Sc3PO2 (C2/c)

This crystal was built from Sc3AsS2 (Immm) by replacing As by P, then rearranging the S and P atoms into a pattern of space group C2/c, then replacing S by O.

How was it computed?
The geometry is from r2SCAN (VASP, 520 eV cutoff) under symmetry constraints. Values from PBEsol (VASP) and the machine-learned potential MACE-MPA-0 follow a separate relaxation.

Computing times, on virtual CPUs of a shared Intel Xeon server
Method | k-points | One run
r2SCAN (VASP) | 6×6×6 | 3.7 min on 6 CPUs
PBEsol (VASP) | 6×6×6 | 3.8 min on 2 CPUs
MACE-MPA-0 | n/a | under 1 s on 1 CPU
One run is the wall time to compute the 12-atom cell from scratch, at fixed geometry with those k-points, plus any analysis of its bands, orbitals and charges, which differs between methods.

The formation energy's elemental references include orthorhombic P. The density of states is a broadened average over interpolated bands, and can be 20% or more from the value at the Fermi level itself.

Where are the atoms?
Monoclinic, C2/c (No. 15), with a = 5.828 Å, b = 10.197 Å, c = 5.817 Å, β = 108.4°
O 4e (0, 0.2521, 1/4), 4e (0, 0.5859, 1/4)
P 4e (0, 0.0773, 3/4)
Sc 8f (0.224, 0.5936, 0.003), 4c (1/4, 1/4, 0)

What is known of its stability?
At 0 K, MACE-MPA-0 finds no imaginary vibration at the zone centre.

What does the calculation predict?
Method | Formation energy (eV/atom) | Volume per atom (Å³) | Bulk modulus (GPa) | Density of states within 0.4 eV of E_F (states/eV per atom)
r2SCAN | −2.523 | 13.67 | n/a | 0.39
PBEsol | −2.416 | 13.28 | n/a | 0.39
MACE-MPA-0 | −2.480 | 13.32 | 137 | n/a

It has no band gap in r2SCAN, and the states at the Fermi level are mainly Sc d.